Relaxed structures: MnTe

Films of MnTe with (10-10) faces were cut to different thicknesses. Each has the bulk's composition, and bare surfaces. The in-plane lattice was held at the bulk's, and all atoms relaxed.

The (10-10) surface of MnTe (P63/mmc), 3.7 Å film, spin-polarized, not the ground state, relaxed in PBE (VASP):
4
Lattice="4.2285 0 0 0 5.9252 0 0 0 15.4413" pbc="T T F"
Te 0 1.481 6.565
Mn 2.114 0 7.721
Mn 2.114 2.963 7.721
Te 0 4.444 8.877

The (10-10) surface of MnTe (P63/mmc), 7.3 Å film, spin-polarized, not the ground state, relaxed in PBE (VASP):
8
Lattice="4.2285 0 0 0 5.9252 0 0 0 19.1033" pbc="T T F"
Te 0 1.481 6.485
Mn 2.114 0.138 7.82
Mn 2.114 2.825 7.82
Te 0 4.444 8.801
Te 2.114 1.481 10.302
Mn 0 3.101 11.284
Mn 0 5.787 11.284
Te 2.114 4.444 12.618

The (10-10) surface of MnTe (P63/mmc), 11.0 Å film, spin-polarized, not the ground state, relaxed in PBE (VASP):
12
Lattice="4.2285 0 0 0 5.9252 0 0 0 22.7653" pbc="T T F"
Te 0 1.481 6.461
Mn 2.114 0.107 7.775
Mn 2.114 2.856 7.775
Te 0 4.444 8.877
Te 2.114 1.481 10.237
Mn 0 0 11.383
Mn 0 2.963 11.383
Te 2.114 4.444 12.528
Te 0 1.481 13.888
Mn 2.114 3.07 14.99
Mn 2.114 5.818 14.99
Te 0 4.444 16.305

The (10-10) surface of MnTe (P63/mmc), 14.6 Å film, spin-polarized, not the ground state, relaxed in PBE (VASP):
16
Lattice="4.2285 0 0 0 5.9252 0 0 0 26.4273" pbc="T T F"
Te 0 1.481 6.464
Mn 2.114 0.11 7.782
Mn 2.114 2.853 7.782
Te 0 4.444 8.884
Te 2.114 1.481 10.243
Mn 0 2.991 11.369
Mn 0 5.897 11.369
Te 2.114 4.444 12.608
Te 0 1.481 13.819
Mn 2.114 0.028 15.059
Mn 2.114 2.935 15.059
Te 0 4.444 16.184
Te 2.114 1.481 17.544
Mn 0 3.072 18.645
Mn 0 5.815 18.645
Te 2.114 4.444 19.964
